La2Rh4CoAs3 (P-4m2)

This crystal was derived from La2Rh4NiAs3 (P-4m2) by replacing Ni by Co.

How was it computed?
PBEsol: plane-wave DFT, gave the structure
HSE06: hybrid DFT, at the PBEsol geometry
MACE-MPA-0: machine-learned potential, relaxed for itself

Computing times, on virtual CPUs of a shared AMD EPYC server
Method | k-points | One run
PBEsol | 7×7×3 | 71 s on 1 CPU
r2SCAN | 7×7×3 | 2.2 min on 1 CPU
HSE06 | 7×7×3 | 3.1 min on 8 CPUs
MACE-MPA-0 | n/a | under 1 s on 1 CPU
PBEsol+DMFT (w2dynamics) | 8×8×4 | not given
One run is the wall time to compute the 10-atom cell from scratch, at fixed geometry with those k-points, plus any analysis of its bands, orbitals and charges, which differs between methods. DMFT's k-points and times are for primitive cells, which can have fewer atoms, and one run covers its bands and all the iterations of its loop.

HSE06 tends to make a metal's bands too wide and its moments too large, so a GGA is often nearer to measurement. The density of states is a broadened average over interpolated bands, and can be 20% or more from the value at the Fermi level itself. Bulk La2Rh4CoAs3 was computed with parallel spins. At its relaxed geometry under PBEsol, the lower of two antiparallel starts ends within 15 meV per magnetic atom, so the true order is left open.

Where are the atoms?
data_La2Rh4CoAs3
_symmetry_space_group_name_H-M 'P-4m2'
_symmetry_Int_Tables_number 115
_cell_length_a 4.19
_cell_length_b 4.19
_cell_length_c 10.055
_cell_angle_alpha 90
_cell_angle_beta 90
_cell_angle_gamma 90
loop_
_atom_site_label
_atom_site_fract_x
_atom_site_fract_y
_atom_site_fract_z
Co1 0 0 0
As1 0.5 0.5 0
As2 0.5 0 0.363
Rh1 0.5 0.5 0.5
Rh2 0 0 0.5
Rh3 0.5 0 0.1216
La1 0 0.5 0.2428

What does the calculation predict?
Formation energy (eV/atom): PBEsol gives −0.835, MACE-MPA-0 gives −0.841
Spin moment per atom (μB): PBEsol gives 0.21, HSE06 gives 0.22
Volume per atom (Å³): PBEsol gives 17.65, MACE-MPA-0 gives 18.34
Bulk modulus (GPa): MACE-MPA-0 gives 135
Density of states at E_F (states/eV per atom): PBEsol gives 0.69, HSE06 gives 0.34

It has no band gap in PBEsol, and the states at the Fermi level are mainly Rh d and Co d. It has none in HSE06 either. Dynamical mean-field theory (PBEsol+DMFT in w2dynamics; U = 7.3 eV and J = 0.88 eV on Co d; U = 4.5 eV and J = 0.67 eV on Rh d; a static U of 2 eV on As p; no 4f states) describes the paramagnet at 600 K. Such results depend on U and J, and some true Mott insulators stay metals. The paramagnet is a metal whose quasiparticles are damped, so its mass enhancement is rough. It has a mass enhancement of 2.1 and unscreened d moments of up to 1.7 μB.

What is known of its stability?
At 0 K, MACE-MPA-0 finds no imaginary vibration in a supercell of 40 atoms.